Crystal record: InGa4AsPSb3 (P1)

This crystal was derived from InAl4As2Sb3 (Cm; itself made from AlSb by substitution) by replacing 50% of the As by P in an ordered pattern, then replacing Al by Ga.

We optimised the atoms and lattice with plane-wave r2SCAN in VASP. We then ran the hybrid HSE06 (VASP) on the result. For comparison we relaxed it with PBEsol (VASP).

Computing times, on virtual CPUs of a shared Intel Xeon server
Method | k-points | One run
r2SCAN (VASP) | 6×4×3 | 4.4 min on 6 CPUs
PBEsol (VASP) | 6×4×3 | 4.3 min on 2 CPUs
MS2 (VASP) | 6×4×3 | 11 min on 2 CPUs
MGGAC (VASP) | 6×4×3 | 11 min on 2 CPUs
SOGGA11-X (VASP) | 3×2×2 | 5.1 min on 8 CPUs
HSE06 (VASP) | 8×4×4 | 68 min on 16 CPUs
One run is the wall time to compute the 10-atom cell from scratch, at fixed geometry with those k-points, plus any analysis of its bands, orbitals and charges, which differs between methods. HSE06 (VASP) takes its exact exchange from every second k-point along each axis.

To within 0.02 Å, the relaxed crystal has the higher symmetry Cm. In a test of crystals so near a higher symmetry, about one in twenty had stopped over 1 meV per atom short of its minimum. Spin-orbit coupling is left out of the properties listed below, though the crystal holds Sb. The formation energy's elemental references include orthorhombic P.

The crystal is triclinic (P1). Its primitive cell in POSCAR format:
InGa4AsPSb3
1.0
0.0003 -4.2341 -0.0003
-6.9779 2.1175 0.0014
-1.9015 2.1166 -9.061
Ga P As In Sb
4 1 1 1 3
Direct
0.9778 0.981 0.9752
0.2045 0.5813 0.8278
0.7974 0.4151 0.1781
0.4161 0.2163 0.6166
0.7965 0.644 0.9491
0.0052 0.2568 0.7544
0.6056 0.8109 0.4002
0.5895 0.0575 0.122
0.2175 0.8524 0.5826
0.39 0.4347 0.3441

At 0 K, the machine-learned potential MACE-MPA-0 finds no imaginary vibration in a supercell of 80 atoms.

Property | r2SCAN | HSE06 | PBEsol
Band gap (eV) | 0.28 | 0.65 | 0.00
Formation energy (eV/atom) | −0.268 | n/a | −0.148
Volume per atom (Å³) | 26.77 | n/a | 26.52

The r2SCAN gap is so narrow that the bands may be crossed or inverted. SOGGA11-X typically makes a semiconductor's gap 1.6 eV too wide. The hybrid SOGGA11-X in the program VASP disagrees on the band gap, giving 2.22 eV. MGGAC in the program VASP disagrees on the band gap, giving 1.05 eV.